Relaxed structures: YInGa2O6

Biaxial strain was applied to YInGa2O6 in the (0001) plane. Positive strain is tensile. The atoms and the rest of the lattice relaxed, so that the only stress is the imposed one.

YInGa2O6 (P-3m1), -3% biaxial strain in the (0001) plane, relaxed in PBEsol (VASP):
{"group": "P-3m1", "cell": {"a": 3.313, "c": 12.197}, "sites": [["Ga", "2d", "1/3", "2/3", 0.2484], ["In", "1a", 0, 0, 0], ["O", "2c", 0, 0, 0.2497], ["O", "2d", "1/3", "2/3", 0.0871], ["O", "2d", "1/3", "2/3", 0.4084], ["Y", "1b", 0, 0, 0.5]]}

YInGa2O6 (P-3m1), -1.5% biaxial strain in the (0001) plane, relaxed in PBEsol (VASP):
{"group": "P-3m1", "cell": {"a": 3.364, "c": 12.007}, "sites": [["Ga", "2d", "1/3", "2/3", 0.2486], ["In", "1a", 0, 0, 0], ["O", "2c", 0, 0, 0.2503], ["O", "2d", "1/3", "2/3", 0.0861], ["O", "2d", "1/3", "2/3", 0.4096], ["Y", "1b", 0, 0, 0.5]]}

YInGa2O6 (P-3m1), +1.5% biaxial strain in the (0001) plane, relaxed in PBEsol (VASP):
{"group": "P-3m1", "cell": {"a": 3.466, "c": 11.617}, "sites": [["Ga", "2d", "1/3", "2/3", 0.249], ["In", "1a", 0, 0, 0], ["O", "2c", 0, 0, 0.2513], ["O", "2d", "1/3", "2/3", 0.0838], ["O", "2d", "1/3", "2/3", 0.4123], ["Y", "1b", 0, 0, 0.5]]}

YInGa2O6 (P-3m1), +3% biaxial strain in the (0001) plane, relaxed in PBEsol (VASP):
{"group": "P-3m1", "cell": {"a": 3.517, "c": 11.42}, "sites": [["Ga", "2d", "1/3", "2/3", 0.2489], ["In", "1a", 0, 0, 0], ["O", "2c", 0, 0, 0.2515], ["O", "2d", "1/3", "2/3", 0.0824], ["O", "2d", "1/3", "2/3", 0.4136], ["Y", "1b", 0, 0, 0.5]]}

YInGa2O6 (P-3m1), +3% biaxial strain in the (0001) plane, other dimensions held, relaxed in PBEsol (VASP):
{"group": "P-3m1", "cell": {"a": 3.517, "c": 11.813}, "sites": [["Ga", "2d", "1/3", "2/3", 0.2495], ["In", "1a", 0, 0, 0], ["O", "2c", 0, 0, 0.252], ["O", "2d", "1/3", "2/3", 0.0843], ["O", "2d", "1/3", "2/3", 0.4124], ["Y", "1b", 0, 0, 0.5]]}
